Au3In2Sn (C2/m)

The starting structure is that of Au5Sn (R32), with 2/5 of the Au replaced by In in one ordered arrangement.

The geometry is from PBEsol (VASP, 450 eV cutoff) under symmetry constraints. Values from the machine-learned potential PET-OMAD-S follow a separate relaxation.

Computing times, on virtual CPUs of a shared server
Method | k-points | One run
PBEsol (VASP) | 8×8×7 | 3.3 min on 2 CPUs
revTPSS (VASP) | 8×8×7 | 3.2 min on 8 CPUs
PET-OMAD-S | n/a | under 1 s on 1 CPU
One run is the wall time to compute the 6-atom cell from scratch, at fixed geometry with those k-points, plus any analysis of its bands, orbitals and charges, which differs between methods.

A machine-learned potential finds that this structure, once disturbed, distorts and gains at least 66 meV per atom. The density of states is a broadened average over interpolated bands, and can be 20% or more from the value at the Fermi level itself.

Method | Formation energy (eV/atom) | Volume per atom (Å³) | Bulk modulus (GPa) | Density of states at E_F (states/eV per atom)
PBEsol | −0.103 | 20.85 | n/a | 0.30
PET-OMAD-S | −0.095 | 20.79 | 81 | n/a

It has no band gap in PBEsol.

At 0 K, PET-OMAD-S finds it unstable, with imaginary vibration at the zone centre (down to 28i cm⁻¹).

{"space_group": "C2/m (No. 12)", "abc_angstrom": [8.234, 5.346, 6.153], "angles": [90, 112.52, 90], "sites": [["In", "4i", 0.3481, 0, 0.5575], ["Sn", "2a", 0, 0, 0], ["Au", "4i", 0.3374, 0, 0.0255], ["Au", "2c", 0, 0, 0.5]]}